Relaxed structures: Ca2MgIn6

Films of Ca2MgIn6 were cut with (10-10) or (11-20) faces. Each has the bulk's composition, and bare surfaces. Indices refer to the conventional cell of the ordered crystal (P-3m1). The in-plane lattice was held at the bulk's, and all atoms relaxed.

Ca2MgIn6 (P-3m1), relaxed in PBEsol:
{"group": "P-3m1", "cell": {"a": 6.374, "c": 6.596}, "sites": [["Ca", "2d", "1/3", "2/3", 0.1312], ["In", "6i", 0.1754, 0.3508, 0.6743], ["Mg", "1a", 0, 0, 0]]}

The (10-10) surface of Ca2MgIn6 (P-3m1), 11.1 Å film, relaxed in r2SCAN:
18
Lattice="6.4216 0 0 0 6.6593 0 0 0 22.462" pbc="T T F"
In 3.211 2.207 6.394
Ca 0 1.003 6.808
In 1.489 4.379 7.396
In 4.933 4.379 7.396
Mg 3.211 6.609 8.281
In 1.559 2.117 9.483
In 4.862 2.117 9.483
Ca 0 5.774 10.212
In 3.211 4.492 10.311
In 0 2.168 12.151
Ca 3.211 0.885 12.25
In 1.651 4.542 12.979
In 4.77 4.542 12.979
Mg 0 0.05 14.181
In 1.722 2.28 15.066
In 4.7 2.28 15.066
Ca 3.211 5.656 15.654
In 0 4.453 16.068

The (10-10) surface of Ca2MgIn6 (P-3m1), 11.1 Å film, relaxed in PBEsol:
18
Lattice="6.3745 0 0 0 6.5955 0 0 0 22.462" pbc="T T F"
In 3.187 2.17 6.434
Ca 0 0.983 6.851
In 1.475 4.342 7.412
In 4.899 4.342 7.412
Mg 3.187 6.543 8.316
In 1.543 2.102 9.494
In 4.832 2.102 9.494
Ca 0 5.7 10.221
In 3.187 4.454 10.333
In 0 2.142 12.129
Ca 3.187 0.896 12.241
In 1.644 4.493 12.968
In 4.73 4.493 12.968
Mg 0 0.053 14.146
In 1.712 2.254 15.05
In 4.662 2.254 15.05
Ca 3.187 5.613 15.611
In 0 4.426 16.028

The (11-20) surface of Ca2MgIn6 (P-3m1), 9.6 Å film, relaxed in r2SCAN:
27
Lattice="6.6593 0 0 0 11.1226 0 0 0 22.413" pbc="T T F"
In 2.168 0.91 6.544
In 4.491 10.212 6.544
In 2.19 3.538 7.868
In 4.469 7.585 7.868
Ca 5.722 1.864 8.026
Ca 0.938 9.258 8.026
Mg 0 5.561 8.125
In 2.202 0.991 9.586
In 4.435 4.536 9.633
In 2.224 6.587 9.633
In 4.457 10.132 9.586
Mg 0 0 11.207
In 4.546 1.932 11.207
Ca 0.868 3.743 11.207
Ca 5.791 7.38 11.207
In 2.113 9.19 11.207
In 2.202 0.991 12.827
In 4.435 4.536 12.78
In 2.224 6.587 12.78
In 4.457 10.132 12.827
Mg 0 5.561 14.288
Ca 5.722 1.864 14.387
Ca 0.938 9.258 14.387
In 2.19 3.538 14.545
In 4.469 7.585 14.545
In 2.168 0.91 15.869
In 4.491 10.212 15.869

The (11-20) surface of Ca2MgIn6 (P-3m1), 9.6 Å film, relaxed in PBEsol:
27
Lattice="6.5955 0 0 0 11.041 0 0 0 22.413" pbc="T T F"
In 2.119 0.889 6.566
In 4.477 10.152 6.566
In 2.19 3.527 7.876
In 4.406 7.514 7.876
Ca 5.668 1.853 8.068
Mg 0 5.52 8.103
Ca 0.928 9.188 8.068
In 2.183 0.993 9.583
In 4.412 10.048 9.583
In 4.401 4.508 9.65
In 2.195 6.533 9.65
Mg 0 0 11.207
In 4.499 1.928 11.207
Ca 0.879 3.709 11.207
Ca 5.716 7.332 11.207
In 2.097 9.113 11.207
In 2.183 0.993 12.83
In 4.401 4.508 12.763
In 2.195 6.533 12.763
In 4.412 10.048 12.83
Ca 5.668 1.853 14.345
Mg 0 5.52 14.31
Ca 0.928 9.188 14.345
In 2.19 3.527 14.537
In 4.406 7.514 14.537
In 2.119 0.889 15.847
In 4.477 10.152 15.847
